Relaxed structures: Cu9Zn2Ge

In Cu9Zn2Ge, one Zn atom in 8 was replaced by Al or Cd. All runs used one cell of 48 atoms, in which the atoms and the lattice relaxed.

Cu9Zn2Ge (P4/mmm), relaxed in r2SCAN:
{"group": "P4/mmm", "cell": {"a": 3.661, "c": 10.789}, "sites": [["Cu", "1a", 0, 0, 0], ["Cu", "2e", 0, 0.5, 0.5], ["Cu", "2g", 0, 0, 0.3343], ["Cu", "4i", 0, 0.5, 0.1677], ["Ge", "1c", 0.5, 0.5, 0], ["Zn", "2h", 0.5, 0.5, 0.3345]]}

Cu9Zn2Ge (P4/mmm), relaxed in PBEsol:
{"group": "P4/mmm", "cell": {"a": 3.647, "c": 10.751}, "sites": [["Cu", "1a", 0, 0, 0], ["Cu", "2e", 0, 0.5, 0.5], ["Cu", "2g", 0, 0, 0.3343], ["Cu", "4i", 0, 0.5, 0.1677], ["Ge", "1c", 0.5, 0.5, 0], ["Zn", "2h", 0.5, 0.5, 0.3346]]}

Cu9Zn2Ge (P4/mmm), relaxed in r2SCAN+D3(BJ)-ATM:
{"group": "P4/mmm", "cell": {"a": 3.648, "c": 10.743}, "sites": [["Cu", "1a", 0, 0, 0], ["Cu", "2e", 0, 0.5, 0.5], ["Cu", "2g", 0, 0, 0.3344], ["Cu", "4i", 0, 0.5, 0.1677], ["Ge", "1c", 0.5, 0.5, 0], ["Zn", "2h", 0.5, 0.5, 0.3345]]}

Cu9Zn2Ge (P4/mmm), relaxed in HISS:
{"group": "P4/mmm", "cell": {"a": 3.696, "c": 10.943}, "sites": [["Cu", "1a", 0, 0, 0], ["Cu", "2e", 0, 0.5, 0.5], ["Cu", "2g", 0, 0, 0.3341], ["Cu", "4i", 0, 0.5, 0.1657], ["Ge", "1c", 0.5, 0.5, 0], ["Zn", "2h", 0.5, 0.5, 0.3334]]}

Cu9Zn2Ge (P4/mmm), relaxed in HSE06:
{"group": "P4/mmm", "cell": {"a": 3.704, "c": 10.978}, "sites": [["Cu", "1a", 0, 0, 0], ["Cu", "2e", 0, 0.5, 0.5], ["Cu", "2g", 0, 0, 0.3342], ["Cu", "4i", 0, 0.5, 0.1662], ["Ge", "1c", 0.5, 0.5, 0], ["Zn", "2h", 0.5, 0.5, 0.3337]]}

Al substituting for Zn in Cu9Zn2Ge (P4/mmm), 1 in 8, relaxed in r2SCAN:
{"group": "I4mm", "cell": {"a": 7.333, "c": 21.547}, "sites": [["Al", "2a", 0, 0, 0.083], ["Cu", "8c", 0.2496, 0.2496, 0.083], ["Cu", "8c", 0.2498, 0.2498, 0.417], ["Cu", "8c", 0.2499, 0.2499, 0.25], ["Cu", "8d", 0, 0.2497, 0.1663], ["Cu", "8d", 0, 0.2498, 0.9999], ["Cu", "8d", 0, 0.25, 0.6663], ["Cu", "8d", 0, 0.25, 0.5], ["Cu", "8d", 0, 0.2501, 0.8337], ["Cu", "8d", 0, 0.2503, 0.3338], ["Ge", "2a", 0, 0, 0.2505], ["Ge", "2a", 0, 0, 0.7499], ["Ge", "4b", 0, 0.5, 0.25], ["Zn", "2a", 0, 0, 0.4169], ["Zn", "2a", 0, 0, 0.583], ["Zn", "2a", 0, 0, 0.9167], ["Zn", "4b", 0, 0.5, 0.083], ["Zn", "4b", 0, 0.5, 0.417]]}

Al substituting for Zn in Cu9Zn2Ge (P4/mmm), 1 in 8, relaxed in PBEsol:
{"group": "I4mm", "cell": {"a": 7.302, "c": 21.478}, "sites": [["Al", "2a", 0, 0, 0.083], ["Cu", "8c", 0.2498, 0.2498, 0.083], ["Cu", "8c", 0.2498, 0.2498, 0.4169], ["Cu", "8c", 0.2499, 0.2499, 0.25], ["Cu", "8d", 0, 0.2499, 0.1663], ["Cu", "8d", 0, 0.2499, 0.9998], ["Cu", "8d", 0, 0.25, 0.8337], ["Cu", "8d", 0, 0.25, 0.5], ["Cu", "8d", 0, 0.25, 0.6663], ["Cu", "8d", 0, 0.2502, 0.3338], ["Ge", "2a", 0, 0, 0.2504], ["Ge", "2a", 0, 0, 0.7499], ["Ge", "4b", 0, 0.5, 0.2501], ["Zn", "2a", 0, 0, 0.417], ["Zn", "2a", 0, 0, 0.583], ["Zn", "2a", 0, 0, 0.9168], ["Zn", "4b", 0, 0.5, 0.0829], ["Zn", "4b", 0, 0.5, 0.417]]}

Al substituting for Zn in Cu9Zn2Ge (P4/mmm), 1 in 8, relaxed in r2SCAN+D3(BJ)-ATM:
{"group": "I4mm", "cell": {"a": 7.305, "c": 21.463}, "sites": [["Al", "2a", 0, 0, 0.083], ["Cu", "8c", 0.2497, 0.2497, 0.083], ["Cu", "8c", 0.2498, 0.2498, 0.417], ["Cu", "8c", 0.2499, 0.2499, 0.25], ["Cu", "8d", 0, 0.2497, 0.1663], ["Cu", "8d", 0, 0.2498, 0.9999], ["Cu", "8d", 0, 0.25, 0.5], ["Cu", "8d", 0, 0.25, 0.6663], ["Cu", "8d", 0, 0.2501, 0.8337], ["Cu", "8d", 0, 0.2503, 0.3338], ["Ge", "2a", 0, 0, 0.2505], ["Ge", "2a", 0, 0, 0.7499], ["Ge", "4b", 0, 0.5, 0.25], ["Zn", "2a", 0, 0, 0.4169], ["Zn", "2a", 0, 0, 0.583], ["Zn", "2a", 0, 0, 0.9167], ["Zn", "4b", 0, 0.5, 0.083], ["Zn", "4b", 0, 0.5, 0.417]]}

Al substituting for Zn in Cu9Zn2Ge (P4/mmm), 1 in 8, relaxed in HISS:
{"group": "I4mm", "cell": {"a": 7.409, "c": 21.786}, "sites": [["Al", "2a", 0, 0, 0.084], ["Cu", "8c", 0.2492, 0.2492, 0.0833], ["Cu", "8c", 0.2497, 0.2497, 0.4168], ["Cu", "8c", 0.2499, 0.2499, 0.25], ["Cu", "8d", 0, 0.2491, 0], ["Cu", "8d", 0, 0.2493, 0.1673], ["Cu", "8d", 0, 0.2501, 0.6673], ["Cu", "8d", 0, 0.2502, 0.5001], ["Cu", "8d", 0, 0.2502, 0.8326], ["Cu", "8d", 0, 0.2505, 0.3327], ["Ge", "2a", 0, 0, 0.2506], ["Ge", "2a", 0, 0, 0.7499], ["Ge", "4b", 0, 0.5, 0.2498], ["Zn", "2a", 0, 0, 0.4162], ["Zn", "2a", 0, 0, 0.5839], ["Zn", "2a", 0, 0, 0.9158], ["Zn", "4b", 0, 0.5, 0.0837], ["Zn", "4b", 0, 0.5, 0.4164]]}

Al substituting for Zn in Cu9Zn2Ge (P4/mmm), 1 in 8, relaxed in HSE06:
{"group": "I4mm", "cell": {"a": 7.426, "c": 21.859}, "sites": [["Al", "2a", 0, 0, 0.0838], ["Cu", "8c", 0.2491, 0.2491, 0.0833], ["Cu", "8c", 0.2498, 0.2498, 0.4168], ["Cu", "8c", 0.2498, 0.2498, 0.25], ["Cu", "8d", 0, 0.2491, 0], ["Cu", "8d", 0, 0.2492, 0.167], ["Cu", "8d", 0, 0.2501, 0.6671], ["Cu", "8d", 0, 0.2502, 0.5001], ["Cu", "8d", 0, 0.2502, 0.8329], ["Cu", "8d", 0, 0.2505, 0.3329], ["Ge", "2a", 0, 0, 0.2506], ["Ge", "2a", 0, 0, 0.7499], ["Ge", "4b", 0, 0.5, 0.2498], ["Zn", "2a", 0, 0, 0.4164], ["Zn", "2a", 0, 0, 0.5837], ["Zn", "2a", 0, 0, 0.9159], ["Zn", "4b", 0, 0.5, 0.0835], ["Zn", "4b", 0, 0.5, 0.4165]]}

Cd substituting for Zn in Cu9Zn2Ge (P4/mmm), 1 in 8, relaxed in r2SCAN:
{"group": "I4mm", "cell": {"a": 7.352, "c": 21.652}, "sites": [["Cd", "2a", 0, 0, 0.0827], ["Cu", "8c", 0.2444, 0.2444, 0.5828], ["Cu", "8c", 0.2491, 0.2491, 0.7509], ["Cu", "8c", 0.2494, 0.2494, 0.4163], ["Cu", "8d", 0, 0.2488, 0.6669], ["Cu", "8d", 0, 0.2491, 0.8342], ["Cu", "8d", 0, 0.2491, 0.3336], ["Cu", "8d", 0, 0.2493, 0.4991], ["Cu", "8d", 0, 0.2568, 0.1686], ["Cu", "8d", 0, 0.2573, 0.9978], ["Ge", "2a", 0, 0, 0.2495], ["Ge", "2a", 0, 0, 0.7505], ["Ge", "4b", 0, 0.5, 0.2514], ["Zn", "2a", 0, 0, 0.4167], ["Zn", "2a", 0, 0, 0.5825], ["Zn", "2a", 0, 0, 0.918], ["Zn", "4b", 0, 0.5, 0.0829], ["Zn", "4b", 0, 0.5, 0.4158]]}

Cd substituting for Zn in Cu9Zn2Ge (P4/mmm), 1 in 8, relaxed in PBEsol:
{"group": "I4mm", "cell": {"a": 7.323, "c": 21.566}, "sites": [["Cd", "2a", 0, 0, 0.0827], ["Cu", "8c", 0.2447, 0.2447, 0.5828], ["Cu", "8c", 0.2491, 0.2491, 0.7509], ["Cu", "8c", 0.2495, 0.2495, 0.4163], ["Cu", "8d", 0, 0.2488, 0.6668], ["Cu", "8d", 0, 0.2492, 0.3336], ["Cu", "8d", 0, 0.2492, 0.8342], ["Cu", "8d", 0, 0.2493, 0.4991], ["Cu", "8d", 0, 0.2565, 0.1685], ["Cu", "8d", 0, 0.2569, 0.9979], ["Ge", "2a", 0, 0, 0.2495], ["Ge", "2a", 0, 0, 0.7504], ["Ge", "4b", 0, 0.5, 0.2513], ["Zn", "2a", 0, 0, 0.4168], ["Zn", "2a", 0, 0, 0.5825], ["Zn", "2a", 0, 0, 0.918], ["Zn", "4b", 0, 0.5, 0.0828], ["Zn", "4b", 0, 0.5, 0.4159]]}

Cd substituting for Zn in Cu9Zn2Ge (P4/mmm), 1 in 8, relaxed in r2SCAN+D3(BJ)-ATM:
{"group": "I4mm", "cell": {"a": 7.325, "c": 21.56}, "sites": [["Cd", "2a", 0, 0, 0.0827], ["Cu", "8c", 0.2444, 0.2444, 0.5828], ["Cu", "8c", 0.2491, 0.2491, 0.7509], ["Cu", "8c", 0.2494, 0.2494, 0.4163], ["Cu", "8d", 0, 0.2488, 0.6669], ["Cu", "8d", 0, 0.2491, 0.8342], ["Cu", "8d", 0, 0.2491, 0.3336], ["Cu", "8d", 0, 0.2493, 0.4991], ["Cu", "8d", 0, 0.2567, 0.1685], ["Cu", "8d", 0, 0.2572, 0.9978], ["Ge", "2a", 0, 0, 0.2495], ["Ge", "2a", 0, 0, 0.7505], ["Ge", "4b", 0, 0.5, 0.2514], ["Zn", "2a", 0, 0, 0.4167], ["Zn", "2a", 0, 0, 0.5825], ["Zn", "2a", 0, 0, 0.918], ["Zn", "4b", 0, 0.5, 0.0829], ["Zn", "4b", 0, 0.5, 0.4157]]}

Cd substituting for Zn in Cu9Zn2Ge (P4/mmm), 1 in 8, relaxed in HISS:
{"group": "I4mm", "cell": {"a": 7.42, "c": 21.967}, "sites": [["Cd", "2a", 0, 0, 0.0834], ["Cu", "8c", 0.2445, 0.2445, 0.5828], ["Cu", "8c", 0.2491, 0.2491, 0.7509], ["Cu", "8c", 0.2496, 0.2496, 0.4162], ["Cu", "8d", 0, 0.2489, 0.6679], ["Cu", "8d", 0, 0.2493, 0.3326], ["Cu", "8d", 0, 0.2493, 0.8332], ["Cu", "8d", 0, 0.2493, 0.499], ["Cu", "8d", 0, 0.2559, 0.1695], ["Cu", "8d", 0, 0.2565, 0.9979], ["Ge", "2a", 0, 0, 0.2497], ["Ge", "2a", 0, 0, 0.7504], ["Ge", "4b", 0, 0.5, 0.2513], ["Zn", "2a", 0, 0, 0.4161], ["Zn", "2a", 0, 0, 0.5831], ["Zn", "2a", 0, 0, 0.9172], ["Zn", "4b", 0, 0.5, 0.0834], ["Zn", "4b", 0, 0.5, 0.4153]]}

Cd substituting for Zn in Cu9Zn2Ge (P4/mmm), 1 in 8, relaxed in HSE06:
{"group": "I4mm", "cell": {"a": 7.436, "c": 22.038}, "sites": [["Cd", "2a", 0, 0, 0.0833], ["Cu", "8c", 0.2445, 0.2445, 0.5828], ["Cu", "8c", 0.2491, 0.2491, 0.7509], ["Cu", "8c", 0.2496, 0.2496, 0.4162], ["Cu", "8d", 0, 0.2489, 0.6676], ["Cu", "8d", 0, 0.2493, 0.3328], ["Cu", "8d", 0, 0.2493, 0.8334], ["Cu", "8d", 0, 0.2494, 0.4991], ["Cu", "8d", 0, 0.256, 0.1692], ["Cu", "8d", 0, 0.2565, 0.998], ["Ge", "2a", 0, 0, 0.2497], ["Ge", "2a", 0, 0, 0.7504], ["Ge", "4b", 0, 0.5, 0.2512], ["Zn", "2a", 0, 0, 0.4163], ["Zn", "2a", 0, 0, 0.5829], ["Zn", "2a", 0, 0, 0.9174], ["Zn", "4b", 0, 0.5, 0.0833], ["Zn", "4b", 0, 0.5, 0.4155]]}
